Relaxed structures from a DFT study of interstitial F in Pb2ZrTiO6 (R3m)

They can include metastable forms and reference structures, such as a clean host or a free molecule. Learned potentials proposed many of the starting structures, and made any amorphous part.

A periodic cell (FO36Pb12Ti6Zr6, charge -1), relaxed in r2SCAN:
61
Lattice="5.7339 -6.621 -4.7477 -2.867 8.2762 -4.7477 5.7339 6.621 4.7477" pbc="T T T"
O 4.193 2.511 -7.527
Pb 3.148 4.902 -7.138
Ti 2.946 1.636 -6.279
O 5.991 -1.562 -5.368
O 4.244 0.806 -5.242
O 2.76 3.268 -5.226
O 4.327 5.712 -5.233
O 1.399 5.806 -5.241
O 7.148 5.837 -5.208
Pb 0.231 3.269 -4.869
Pb 5.839 3.283 -4.735
F 4.422 -3.101 -4.382
Zr 5.651 -0.053 -3.866
Zr 2.949 4.946 -3.833
Zr 8.641 4.93 -3.819
O 0.22 1.831 -2.966
O 7.059 4.088 -2.862
O 1.307 4.197 -2.876
O 7.182 9.029 -2.852
O 4.261 9.117 -2.924
O 7.176 -0.912 -2.827
O 4.125 -0.835 -2.806
O 5.773 1.714 -2.848
O 4.364 4.029 -2.766
O 2.83 6.721 -2.819
O 8.565 6.7 -2.793
O 1.537 9.078 -2.784
Pb 8.433 1.511 -2.57
Pb 5.816 6.925 -2.557
Pb 2.724 1.534 -2.46
Pb 0.195 6.397 -2.509
Pb 3.084 11.461 -2.457
Ti 2.917 -1.716 -1.491
Ti 8.668 -1.672 -1.46
Ti -0.144 3.18 -1.452
Ti 5.696 3.341 -1.474
Ti 2.852 8.274 -1.475
O 10.136 1.723 -0.973
O 7.246 2.503 -0.596
O 7.148 7.446 -0.567
O 4.326 7.509 -0.562
O 8.366 -0.095 -0.451
O 2.755 0.015 -0.51
O 1.412 2.538 -0.502
O 4.365 2.452 -0.464
O 1.468 7.519 -0.48
O 2.866 9.957 -0.529
O 5.785 4.919 -0.446
O 4.28 12.459 -0.438
Pb 0.146 -0.139 -0.158
Pb 5.917 0.029 -0.053
Pb 2.649 4.828 -0.106
Pb 8.346 5.184 -0.139
Zr 8.767 1.794 0.733
Zr 2.943 1.601 0.884
Zr 5.617 6.619 0.865
O 2.788 3.398 1.906
O 7.188 5.857 1.925
O 8.336 3.388 2.034
O 4.15 5.85 2.005
O 4.307 10.691 2.125

A periodic cell (FO36Pb12Ti6Zr6, charge +1), relaxed in r2SCAN:
61
Lattice="5.7339 -6.621 -4.7477 -2.867 8.2762 -4.7477 5.7339 6.621 4.7477" pbc="T T T"
O 4.327 2.04 -7.507
Ti 2.859 1.67 -6.23
O 4.209 5.647 -5.414
O 5.592 -1.775 -5.194
O 4.208 0.703 -5.206
O 2.703 3.217 -5.225
O 7.08 5.807 -5.235
O 1.421 5.917 -5.207
Pb 3.037 -1.559 -4.892
Pb 0.135 3.232 -4.811
Pb 5.786 3.391 -4.787
Pb 8.463 8.126 -4.754
Zr 5.791 0.116 -3.973
Zr 8.645 4.86 -3.879
Zr 2.873 4.973 -3.81
F 6.3 -4.089 -3.306
O 1.249 4.176 -2.894
O 1.417 9.084 -2.922
O 3.374 -3.242 -2.807
O 7.068 -1.106 -2.84
O 4.269 -0.8 -2.762
O 5.796 1.757 -2.842
O 4.262 3.989 -2.79
O 6.971 4.159 -2.842
O 8.466 6.57 -2.815
O 2.874 6.74 -2.815
O 7.187 8.852 -2.828
O 4.178 9.196 -2.8
Pb 0.059 6.734 -2.552
Pb 8.825 1.637 -2.477
Pb 3.007 1.749 -2.492
Pb 5.959 6.547 -2.51
Pb 5.476 -2.545 -2.237
Ti 2.684 -1.571 -1.454
Ti 8.629 -1.636 -1.506
Ti 0.032 3.301 -1.483
Ti 2.96 8.226 -1.503
Ti 5.798 3.272 -1.445
O 1.649 2.592 -0.754
O 10.12 2.264 -0.605
O 1.424 7.406 -0.588
O 2.661 9.913 -0.555
O 8.535 -0.059 -0.492
O 2.752 0.007 -0.515
O 4.382 2.361 -0.524
O 7.224 2.564 -0.455
O 5.565 4.917 -0.494
O 7.157 7.304 -0.542
O 4.269 7.514 -0.461
O 4.324 12.379 -0.456
Pb 2.966 4.878 -0.121
Pb 5.615 0.199 -0.002
Zr 2.607 1.691 0.918
Zr 8.666 1.66 0.899
Zr 5.773 6.566 0.881
O 3.116 3.423 1.845
O 5.794 8.34 1.847
O 7.238 5.586 1.907
O 4.117 5.881 1.954
O 4.28 10.558 1.973
Pb 5.508 3.071 2.184

A periodic cell (FO36Pb12Ti6Zr6, atomic moments summing to 0.9 μB), relaxed in r2SCAN:
61
Lattice="5.7339 -6.621 -4.7477 -2.867 8.2762 -4.7477 5.7339 6.621 4.7477" pbc="T T T"
O 4.381 1.994 -7.468
Ti 2.889 1.66 -6.231
O 2.744 3.239 -5.252
O 4.311 5.69 -5.292
O 7.131 5.818 -5.263
O 5.648 -1.768 -5.195
O 4.193 0.695 -5.183
O 1.384 5.917 -5.168
Pb 3.019 -1.549 -4.841
Pb 0.128 3.255 -4.809
Pb 5.77 3.385 -4.78
Pb 8.444 8.139 -4.756
Zr 5.796 0.082 -3.931
Zr 8.64 4.875 -3.873
Zr 2.877 4.987 -3.825
F 6.327 -4.285 -3.511
O 1.248 4.162 -2.92
O 6.961 4.161 -2.855
O 1.424 9.066 -2.924
O 3.131 -3.235 -2.78
O 7.158 -1.004 -2.818
O 4.246 -0.819 -2.791
O 5.772 1.759 -2.845
O 4.244 3.98 -2.777
O 8.438 6.59 -2.813
O 2.856 6.722 -2.789
O 7.184 8.889 -2.822
O 4.164 9.158 -2.815
Pb 8.821 1.629 -2.461
Pb 3.011 1.731 -2.516
Pb 5.951 6.573 -2.499
Pb 0.087 6.725 -2.544
Pb 5.51 -2.695 -2.277
Ti 2.707 -1.601 -1.456
Ti 8.606 -1.631 -1.487
Ti 0.049 3.308 -1.49
Ti 2.941 8.233 -1.498
Ti 5.783 3.273 -1.448
O 1.708 2.63 -0.825
O 10.094 2.313 -0.601
O 1.404 7.428 -0.58
O 2.679 9.925 -0.557
O 2.763 0.02 -0.533
O 8.575 -0.043 -0.491
O 4.393 2.349 -0.51
O 7.209 2.536 -0.489
O 5.581 4.92 -0.496
O 7.155 7.331 -0.537
O 4.257 7.515 -0.461
O 4.306 12.405 -0.445
Pb 2.952 4.893 -0.095
Pb 5.606 0.179 -0.015
Zr 2.617 1.664 0.882
Zr 8.637 1.678 0.913
Zr 5.769 6.575 0.885
O 3.073 3.408 1.849
O 7.232 5.632 1.916
O 5.771 8.35 1.857
O 4.162 5.865 1.961
O 4.294 10.588 1.964
Pb 5.498 3.107 2.206

A periodic cell (FO36Pb12Ti6Zr6, charge +1), relaxed in r2SCAN:
61
Lattice="5.7339 -6.621 -4.7477 -2.867 8.2762 -4.7477 5.7339 6.621 4.7477" pbc="T T T"
O 4.212 2.217 -7.636
Ti 2.869 1.564 -6.267
O 7.234 5.713 -5.365
O 5.61 -1.738 -5.281
O 4.25 0.783 -5.268
O 2.82 3.268 -5.337
O 1.474 5.818 -5.319
O 4.389 5.706 -5.196
Pb 3.036 -1.79 -4.905
Pb 5.677 3.29 -4.822
O -1.314 6.384 -4.769
Zr 5.797 -0.061 -3.878
Zr 2.839 4.872 -3.926
Zr 8.571 4.989 -3.882
O 3.091 -3.25 -2.951
O 4.191 -0.889 -2.877
O 1.29 4.025 -2.869
O 4.313 3.978 -2.871
O 7.029 4.039 -2.933
O 1.471 8.949 -2.878
O 7.248 9.07 -2.892
O 7.247 -0.971 -2.811
O 5.618 1.663 -2.809
O 2.83 6.628 -2.825
O 8.344 6.592 -2.703
O 4.193 9.053 -2.701
Pb 5.525 -3.473 -2.546
Pb 3.041 1.618 -2.518
Pb 8.731 1.702 -2.508
Pb 5.842 6.51 -2.473
Pb 0.035 6.637 -2.434
Ti 2.875 -1.686 -1.597
Ti 2.897 8.054 -1.61
Ti 8.519 -1.715 -1.49
Ti 0.026 3.258 -1.53
Ti 5.745 3.261 -1.516
O 4.381 11.787 -0.838
O 3.118 0.065 -0.666
O 10.004 2.425 -0.576
O 7.158 2.469 -0.556
O 5.719 4.947 -0.609
O 8.681 -0.074 -0.535
O 1.367 2.413 -0.525
O 4.312 2.524 -0.494
O 1.405 7.379 -0.535
O 4.218 7.398 -0.475
O 7.096 7.486 -0.503
F 2.687 9.781 -0.458
Pb 5.515 -0.082 -0.182
Pb 11.259 0.099 -0.197
Pb 2.92 4.892 -0.059
Pb 5.802 9.729 -0.076
Zr 2.784 1.558 0.852
Zr 8.476 1.573 0.873
Zr 5.787 6.528 0.871
O 4.248 5.579 1.834
O 2.901 3.296 1.904
O 5.627 8.254 1.939
O 4.267 10.577 1.857
O 7.196 5.594 1.992
Pb 5.426 3.327 2.086

A periodic cell (FO36Pb12Ti6Zr6, charge +1), relaxed in r2SCAN:
61
Lattice="5.7339 -6.621 -4.7477 -2.867 8.2762 -4.7477 5.7339 6.621 4.7477" pbc="T T T"
O 4.274 2.263 -7.597
Ti 2.831 1.613 -6.295
O 5.693 -1.71 -5.3
O 4.178 0.71 -5.305
O 2.878 3.266 -5.323
O 4.185 5.892 -5.271
O 1.289 5.699 -5.228
O 7.01 5.704 -5.217
Pb 2.926 -1.677 -4.845
Pb 0.045 3.34 -4.821
Pb 5.806 3.301 -4.826
Zr 2.873 4.83 -3.987
Zr 5.706 -0.014 -3.916
Zr 8.595 4.938 -3.931
O 4.369 8.358 -3.257
O 7.193 -0.923 -2.89
O 5.626 1.712 -2.857
O 4.373 4.124 -2.855
O 8.491 6.659 -2.852
O 1.622 8.961 -2.944
O 7.279 9.069 -2.903
O 4.211 -0.925 -2.827
O 1.391 3.905 -2.836
O 7.08 4.034 -2.761
F 2.614 6.484 -2.724
Pb 5.91 -3.23 -2.565
Pb 8.706 1.669 -2.512
Pb 5.884 6.43 -2.527
Pb -0.133 6.596 -2.492
Pb 2.831 1.625 -2.448
O 4.283 9.482 -2.312
Ti 2.88 -1.716 -1.531
Ti 8.618 -1.657 -1.507
Ti 0.002 3.289 -1.512
Ti 5.72 3.268 -1.521
Ti 2.767 8.307 -1.434
O 8.719 0.013 -0.693
O 2.809 -0.056 -0.582
O 4.185 2.44 -0.594
O 9.896 2.556 -0.577
O 4.113 7.298 -0.555
O 1.291 7.457 -0.608
O 7.065 7.489 -0.571
O 4.208 12.354 -0.61
O 1.286 2.344 -0.49
O 5.697 4.865 -0.501
Pb 5.665 0.102 -0.371
O 6.957 2.297 -0.441
O 2.634 9.78 -0.344
Pb 0.055 0.014 -0.123
Pb 2.894 4.95 -0.101
Zr 8.632 1.616 0.834
Zr 5.691 6.626 0.805
Zr 2.902 1.591 0.891
O 8.501 3.446 1.804
O 4.205 5.577 1.839
O 2.685 3.301 1.934
O 7.149 5.723 1.877
O 5.518 8.305 1.922
O 4.394 10.744 1.862
Pb 5.868 3.532 2.08

A periodic cell (FO36Pb12Ti6Zr6, atomic moments summing to 0.9 μB), relaxed in r2SCAN:
61
Lattice="5.7339 -6.621 -4.7477 -2.867 8.2762 -4.7477 5.7339 6.621 4.7477" pbc="T T T"
O 4.082 2.554 -7.687
O 3.175 0.004 -7.534
O 0.954 3.831 -6.96
Ti 3 1.525 -6.273
O 5.609 -1.673 -5.308
O 4.409 0.905 -5.307
O 2.989 3.275 -5.333
O 1.525 5.92 -5.301
O 7.309 5.91 -5.312
O 4.463 5.739 -5.211
Pb 3.098 -1.783 -5.06
Pb 5.682 3.282 -4.816
Pb 2.912 8.17 -4.815
Zr 2.827 4.864 -3.95
Zr 5.819 -0.065 -3.88
Zr 8.611 4.949 -3.882
F 7.138 8.388 -3.153
O 4.144 -0.781 -2.887
O 5.708 1.728 -2.887
O 1.268 4.116 -2.871
O 7.02 4.154 -2.869
O 2.979 6.638 -2.888
O 4.186 9.06 -2.883
O 7.24 -0.958 -2.827
O 4.33 4.041 -2.839
O 1.448 8.887 -2.835
Pb 5.909 -3.428 -2.554
Pb 5.505 6.413 -2.579
Pb 3.087 1.594 -2.504
Pb 8.797 1.567 -2.541
Pb 0.079 6.511 -2.515
Ti 2.939 -1.673 -1.556
Ti 8.66 -1.666 -1.499
Ti 0.068 3.232 -1.536
Ti 5.806 3.249 -1.51
Ti 2.861 8.259 -1.517
O 8.552 0.007 -0.621
O 4.354 2.36 -0.561
O 1.472 2.503 -0.555
O 7.209 2.496 -0.585
O 4.33 7.444 -0.573
O 2.783 -0.048 -0.545
O 5.666 4.899 -0.517
O 1.517 7.32 -0.531
O 7.286 7.443 -0.519
O 2.855 9.865 -0.534
O 4.455 12.215 -0.54
Pb 0.206 -0.015 -0.353
O 10.101 2.443 -0.432
Pb 5.587 9.878 -0.169
Pb 2.996 4.963 -0.057
Zr 8.606 1.607 0.829
Zr 5.845 6.61 0.792
Zr 2.923 1.628 0.873
O 8.338 3.604 1.654
O 4.189 5.801 1.82
O 2.977 3.363 1.904
O 5.66 8.274 2.012
O 4.242 10.58 2.001
O 7.058 5.729 2.104
Pb 5.859 3.412 2.232

A periodic cell (FO36Pb12Ti6Zr6, atomic moments summing to 0.9 μB), relaxed in r2SCAN:
61
Lattice="5.7339 -6.621 -4.7477 -2.867 8.2762 -4.7477 5.7339 6.621 4.7477" pbc="T T T"
O 4.233 2.425 -7.561
Ti 2.878 1.674 -6.254
O 5.749 -1.551 -5.323
O 4.208 0.805 -5.278
O 2.882 3.371 -5.294
O 1.465 5.891 -5.287
O 7.194 5.877 -5.317
O 4.312 6.019 -5.21
Pb 3.044 -1.618 -4.86
Pb 5.756 3.347 -4.891
Pb 0.033 3.304 -4.787
Pb 2.465 8.046 -4.58
Zr 2.883 4.952 -3.893
Zr 8.603 5.033 -3.916
Zr 5.875 0.065 -3.702
O 7.465 -1.062 -3.098
O 5.418 2 -3.063
O 4.306 -0.907 -2.915
O 1.34 4.049 -2.892
O 7.069 4.133 -2.929
O 4.171 8.946 -2.902
O 7.255 9.218 -2.902
O 1.622 -0.773 -2.839
O 4.37 4.317 -2.779
O 8.444 6.774 -2.844
O 1.466 9.122 -2.813
O 2.647 6.673 -2.716
Pb 5.482 -3.361 -2.551
Pb 3.034 1.689 -2.486
Pb 8.835 1.825 -2.46
Pb 5.787 6.566 -2.506
Pb -0.006 6.69 -2.352
Ti 8.536 -1.587 -1.554
F 6.407 0.432 -1.627
Ti 2.788 -1.656 -1.547
Ti 0.053 3.415 -1.481
Ti 5.788 3.354 -1.531
Ti 2.871 8.322 -1.431
O 3.07 0.074 -0.579
O 8.846 0.096 -0.621
O 7.234 2.674 -0.552
O 5.784 5.057 -0.606
O 2.893 9.986 -0.556
O 1.425 2.569 -0.512
O 4.342 2.599 -0.529
O 10.048 2.643 -0.507
O 4.213 7.452 -0.484
O 1.335 7.631 -0.485
O 7.089 7.632 -0.548
O 4.338 12.546 -0.489
Pb 3.034 5.02 -0.193
Pb 11.274 0.006 -0.099
Zr 8.472 1.657 0.842
Zr 2.762 1.717 0.865
Zr 5.817 6.643 0.863
O 4.366 5.652 1.839
O 5.594 8.39 1.916
O 4.336 10.762 1.913
O 3.021 3.342 2.003
O 8.681 3.406 1.953
Pb 5.466 3.37 2.208

A periodic cell (FO36Pb12Ti6Zr6, charge -1), relaxed in r2SCAN:
61
Lattice="5.7339 -6.621 -4.7477 -2.867 8.2762 -4.7477 5.7339 6.621 4.7477" pbc="T T T"
O 4.217 2.447 -7.599
Ti 2.839 1.605 -6.229
O 1.507 5.869 -5.368
O 5.688 -1.67 -5.283
O 4.398 0.918 -5.325
O 2.93 3.307 -5.306
O 7.203 5.835 -5.294
O 4.39 5.756 -5.216
Pb 5.584 3.272 -4.838
Pb 8.423 8.186 -4.759
Zr 5.748 -0.036 -3.89
Zr 8.524 4.93 -3.894
Zr 2.744 4.951 -3.938
O 4.067 -0.717 -2.929
O 4.337 4.102 -2.907
O 2.948 6.707 -2.861
O 3.199 -3.308 -2.824
O 7.206 -0.915 -2.788
O 5.681 1.759 -2.844
O 1.346 4.054 -2.843
O 7.053 4.135 -2.801
O 8.696 6.695 -2.802
O 7.242 9.024 -2.774
O 1.529 9.062 -2.787
O 4.235 9.121 -2.756
Pb 5.562 -3.439 -2.517
Pb 8.816 1.479 -2.542
Pb 3.104 1.829 -2.524
Pb -0.225 6.513 -2.539
Pb 5.473 6.5 -2.49
F 1.307 0.231 -2.015
Ti 2.748 -1.617 -1.645
Ti 8.538 -1.717 -1.498
Ti 0.043 3.278 -1.522
Ti 5.802 3.302 -1.49
Ti 2.819 8.232 -1.483
O 10.06 2.457 -0.56
O 5.555 5.001 -0.619
O 4.351 7.448 -0.565
O 4.334 12.472 -0.563
O 8.657 -0.014 -0.534
O 1.444 2.517 -0.538
O 4.332 2.491 -0.529
O 1.518 7.409 -0.452
O 3.114 -0.081 -0.415
O 7.166 2.604 -0.436
O 7.293 7.41 -0.386
O 2.953 9.878 -0.446
Pb 8.675 4.776 -0.205
Pb 5.504 -0.115 -0.127
Pb 2.96 4.954 -0.05
Pb 5.521 9.823 -0.136
Zr 2.826 1.605 0.858
Zr 8.552 1.581 0.877
Zr 5.895 6.537 0.929
O 7.149 4.969 1.506
O 5.459 8.466 1.766
O 2.98 3.414 1.891
O 4.209 5.857 1.877
O 4.394 10.868 1.897
Pb 5.628 3.194 2.203

A periodic cell (FO36Pb12Ti6Zr6, charge -1), relaxed in r2SCAN:
61
Lattice="5.7339 -6.621 -4.7477 -2.867 8.2762 -4.7477 5.7339 6.621 4.7477" pbc="T T T"
O 4.297 1.788 -7.935
O 1.631 2.545 -7.661
F 4.557 3.735 -6.768
Ti 2.927 1.693 -6.329
O 5.665 -1.668 -5.268
O 4.299 0.885 -5.322
O 1.428 5.841 -5.298
O 7.165 5.813 -5.326
O 4.329 5.872 -5.25
O 2.648 3.254 -5.212
Pb 2.968 -1.692 -4.845
Pb 5.926 3.235 -4.754
Pb 0.189 3.284 -4.836
Zr 5.805 0.003 -3.909
Zr 8.666 4.919 -3.891
Zr 2.921 4.969 -3.906
O 7.238 -0.954 -2.875
O 4.246 -0.872 -2.901
O 2.798 6.742 -2.856
O 1.488 9.117 -2.884
O 5.708 1.713 -2.79
O 1.366 4.114 -2.828
O 4.337 4.052 -2.84
O 7.057 4.148 -2.805
O 8.314 6.632 -2.844
O 4.217 9.079 -2.84
Pb 5.479 -3.131 -2.55
Pb 8.865 1.553 -2.515
Pb 5.942 6.46 -2.534
Pb 0.087 6.637 -2.54
Pb 3.016 1.743 -2.446
Ti 8.577 -1.67 -1.533
Ti 2.828 -1.586 -1.501
Ti 0.043 3.346 -1.504
Ti 5.787 3.253 -1.477
Ti 2.948 8.244 -1.522
O 8.624 0.021 -0.58
O 2.99 0.059 -0.62
O 4.305 2.475 -0.553
O 10.018 2.526 -0.588
O 7.158 7.469 -0.617
O 2.799 9.954 -0.572
O 1.413 2.509 -0.481
O 7.138 2.53 -0.461
O 5.654 4.974 -0.53
O 1.43 7.502 -0.545
O 4.272 7.498 -0.504
O 4.314 12.542 -0.463
Pb 5.653 0.019 -0.061
Pb 3.053 4.962 -0.112
Zr 5.839 6.636 0.829
Zr 8.612 1.626 0.85
Zr 2.737 1.655 0.942
O 3.253 3.58 1.72
O 8.678 3.408 1.875
O 7.278 5.748 1.9
O 4.215 5.981 1.884
O 5.725 8.413 1.855
O 4.392 10.749 1.92
Pb 5.605 3.207 2.211
Pb 5.699 6.468 4.584

A periodic cell (FO36Pb12Ti6Zr6, charge -1), relaxed in r2SCAN:
61
Lattice="5.7339 -6.621 -4.7477 -2.867 8.2762 -4.7477 5.7339 6.621 4.7477" pbc="T T T"
O 4.122 2.52 -7.705
O 3.144 -0.009 -7.437
O 1.474 3.142 -6.92
Ti 2.781 1.684 -6.379
O 5.642 -1.638 -5.343
O 4.423 0.987 -5.33
O 1.461 5.765 -5.343
O 7.21 5.876 -5.301
O 3.222 3.328 -5.201
O 4.367 5.885 -5.216
Pb 5.556 3.18 -4.877
Zr 5.732 -0.029 -3.925
Zr 2.801 4.921 -3.902
Zr 8.554 4.944 -3.882
F 7.077 7.99 -3.563
O 7.214 -0.91 -2.907
O 4.156 -0.833 -2.888
O 1.336 4.044 -2.862
O 2.976 6.713 -2.861
O 4.265 9.11 -2.896
O 5.673 1.736 -2.83
O 4.364 4.133 -2.806
O 7.092 4.136 -2.76
O 1.509 9.043 -2.782
Pb 5.869 -3.388 -2.492
Pb 8.731 1.52 -2.528
Pb 3.032 1.641 -2.484
Pb 5.472 6.324 -2.528
Pb -0.22 6.534 -2.504
Ti 2.961 -1.712 -1.587
Ti 0.056 3.27 -1.559
Ti 8.657 -1.68 -1.509
Ti 5.809 3.249 -1.479
Ti 2.823 8.246 -1.507
O 8.408 0.089 -0.695
O 2.836 -0.003 -0.562
O 1.445 2.516 -0.568
O 4.338 7.493 -0.56
O 2.99 9.946 -0.574
Pb 0.354 -0.142 -0.492
O 4.309 2.451 -0.543
O 7.166 2.523 -0.473
O 10.034 2.531 -0.46
O 5.698 4.921 -0.475
O 1.538 7.436 -0.461
O 7.237 7.544 -0.495
O 4.326 12.465 -0.525
Pb 8.69 4.724 -0.224
Pb 5.621 9.841 -0.185
Pb 5.959 -0.033 -0.113
Pb 2.896 4.954 -0.024
Zr 5.803 6.604 0.791
Zr 8.814 1.506 0.927
Zr 2.936 1.623 0.866
O 8.449 3.453 1.834
O 2.872 3.408 1.898
O 4.163 5.861 1.865
O 4.344 10.713 1.916
O 7.152 5.79 2.015
O 5.619 8.327 1.958
Pb 5.965 3.2 2.201

A periodic cell (FO36Pb12Ti6Zr6, charge +1), relaxed in r2SCAN:
61
Lattice="5.7339 -6.621 -4.7477 -2.867 8.2762 -4.7477 5.7339 6.621 4.7477" pbc="T T T"
O 4.105 2.566 -7.663
O 3.146 0.04 -7.578
O 0.737 4.149 -7.119
Ti 2.978 1.534 -6.242
O 2.781 3.272 -5.393
O 5.586 -1.673 -5.307
O 4.379 0.897 -5.271
O 4.437 5.682 -5.261
O 7.298 5.852 -5.332
O 1.511 5.974 -5.248
Pb 3.152 -1.744 -5.064
Pb 5.777 3.289 -4.804
Pb 2.865 8.137 -4.825
Zr 2.831 4.866 -3.967
Zr 5.835 -0.059 -3.858
Zr 8.621 4.949 -3.875
F 7.167 8.566 -3.02
O 4.152 -0.791 -2.868
O 5.724 1.725 -2.881
O 4.307 3.966 -2.888
O 1.266 4.119 -2.871
O 7.009 4.156 -2.874
O 3.012 6.613 -2.87
O 1.472 8.862 -2.869
O 4.213 9.03 -2.864
O 7.241 -0.991 -2.822
Pb 5.977 -3.398 -2.567
Pb 8.875 1.577 -2.604
Pb 3.118 1.665 -2.535
Pb 5.54 6.445 -2.538
Pb 0.112 6.525 -2.499
Ti 8.664 -1.7 -1.529
Ti 2.914 -1.594 -1.495
Ti 0.084 3.225 -1.529
Ti 5.804 3.25 -1.517
Ti 2.887 8.254 -1.51
O 8.599 -0.05 -0.591
O 4.343 2.353 -0.581
O 7.193 2.513 -0.557
O 5.595 4.908 -0.563
O 2.732 -0.026 -0.528
O 10.087 2.43 -0.465
O 1.46 2.522 -0.528
O 1.512 7.312 -0.543
O 4.331 7.446 -0.542
O 7.286 7.358 -0.532
O 2.84 9.859 -0.537
O 4.444 12.222 -0.534
Pb 0.177 -0.031 -0.209
Pb 3.012 4.983 -0.101
Pb 5.641 9.893 -0.134
Zr 8.538 1.544 0.71
Zr 5.87 6.566 0.811
Zr 2.939 1.636 0.866
O 8.464 3.504 1.783
O 4.202 5.788 1.832
O 2.984 3.363 1.898
O 7.122 5.592 2.022
O 5.687 8.264 1.987
O 4.254 10.557 1.963
Pb 5.809 3.381 2.282

A periodic cell (FO78Pb26Ti13Zr13, charge -1), relaxed in r2SCAN:
131
Lattice="11.4679 -3.3105 4.7477 8.6009 1.6552 -9.4954 2.867 8.2762 9.4954" pbc="T T T"
O 9.952 2.494 -7.645
Ti 8.615 1.627 -6.255
O 7.189 0.798 -5.327
O 10.055 0.837 -5.338
O 12.936 0.81 -5.332
O 8.595 3.302 -5.32
Pb 11.504 3.308 -4.801
Zr 11.461 -0.023 -3.897
Zr 17.228 -0.012 -3.892
Zr 8.653 4.943 -3.878
O 17.425 1.804 -3.008
O 12.977 -0.914 -2.892
O 18.734 -0.852 -2.866
O 15.665 -0.763 -2.852
O 11.455 1.732 -2.884
O 10.113 4.05 -2.854
O 7.1 4.127 -2.854
O 12.776 4.12 -2.927
O 5.756 1.726 -2.818
Pb 14.3 1.528 -2.615
Pb 11.584 6.731 -2.481
Pb 8.688 1.642 -2.436
Ti 14.338 -1.665 -1.482
Ti 17.12 3.216 -1.469
Ti 5.801 3.29 -1.522
Ti 11.512 3.347 -1.519
O 15.883 1.732 -1.007
O 13.019 2.546 -0.654
O 2.843 0.028 -0.593
O 8.605 0.038 -0.597
O 4.312 2.533 -0.592
O 7.224 2.524 -0.568
O 10.106 2.482 -0.552
O 18.609 2.465 -0.569
O 11.509 4.969 -0.553
O 10.075 7.478 -0.596
O 12.912 7.455 -0.583
O 14.123 -0.091 -0.488
Pb 17.28 -0.053 -0.131
Pb 11.647 0.04 -0.073
Pb 14.216 5.233 -0.13
Pb 5.851 -0.052 -0.05
Pb 0.063 0.021 -0.049
Pb 8.589 4.946 -0.008
F 15.934 3.509 0.336
Zr 14.508 1.781 0.735
Zr 17.206 6.586 0.843
Zr 2.919 1.643 0.865
Zr 8.676 1.662 0.879
Zr 11.428 6.646 0.873
O 11.607 -1.529 1.837
O 7.128 0.765 1.843
O 15.869 0.783 1.818
O 12.85 0.911 1.792
O 11.49 8.417 1.845
O 4.427 0.78 1.863
O 10.136 0.75 1.891
O 2.941 3.413 1.853
O 8.608 3.421 1.888
O 20.038 3.41 1.859
O 7.231 5.725 1.883
O 18.727 5.749 1.884
O 9.904 5.825 1.894
O 12.979 5.828 1.869
O 15.651 5.793 1.87
O 14.112 3.38 2.014
Pb 14.429 -1.52 2.249
Pb 11.721 3.195 2.231
Pb 8.576 -1.631 2.28
Pb 5.772 3.3 2.322
Pb 17.451 3.251 2.339
Pb 8.578 8.203 2.326
Pb 14.362 8.191 2.289
Ti 5.747 -0.012 3.223
Ti 11.518 -0.017 3.192
Ti 14.378 4.932 3.217
Ti 20.115 4.995 3.239
Ti 8.638 4.938 3.269
O 10.107 -0.853 4.13
O 7.214 -0.805 4.148
O 12.973 -0.748 4.148
O 14.334 6.645 4.149
O 5.737 1.643 4.172
O 17.213 1.65 4.198
O 11.459 1.676 4.154
O 4.329 4.133 4.17
O 7.178 4.115 4.208
O 18.707 4.148 4.226
O 10.014 4.206 4.25
O 15.79 4.188 4.187
O 12.869 4.254 4.245
O 8.534 6.643 4.17
O 20.079 6.641 4.177
Pb 8.77 1.616 4.658
Pb 14.42 1.582 4.689
Pb 11.527 6.528 4.684
Pb 5.753 6.569 4.715
Pb 17.206 6.59 4.706
Zr 5.783 3.276 5.638
Zr 11.524 3.282 5.609
Zr 17.211 3.305 5.626
Zr 8.637 8.259 5.639
O 12.986 2.394 6.64
O 9.915 2.487 6.577
O 15.675 2.484 6.628
O 5.717 5.032 6.628
O 17.273 5.078 6.61
O 4.341 7.319 6.61
O 7.045 7.436 6.614
O 10.135 7.4 6.628
O 12.82 7.364 6.599
O 11.394 5.033 6.676
O 7.181 2.35 6.781
Pb 11.45 -0.052 7.025
Pb 8.809 4.823 6.985
Pb 14.372 4.925 7.056
Ti 14.348 1.639 7.999
Ti 11.492 6.631 8.003
Ti 5.794 6.677 7.973
O 8.866 3.407 8.825
O 12.926 0.789 8.93
O 14.326 3.286 8.93
O 15.778 5.696 8.877
O 12.91 5.787 8.921
O 18.66 5.854 8.937
O 7.133 5.79 8.955
O 10.046 5.901 8.974
Pb 11.416 3.282 9.411
Zr 14.341 4.976 10.354
O 12.829 4.115 11.38
O 8.642 6.709 11.353
